Relaxed structures: FeCoPdNi

In FeCoPdNi, every Fe atom was replaced by Mn or Ru. Each began in the structure of FeCoPdNi, and the atoms and the lattice relaxed within its symmetry.

RuCoPdNi (Pmmm), held on the lattice of FeCoPdNi, spin-polarized, relaxed in PBE (VASP):
{"group": "Pmmm", "cell": {"a": 3.621, "b": 3.635, "c": 3.754}, "sites": [["Co", "1f", 0.5, 0.5, 0], ["Ni", "1d", 0.5, 0, 0.5], ["Pd", "1g", 0, 0.5, 0.5], ["Ru", "1a", 0, 0, 0]]}
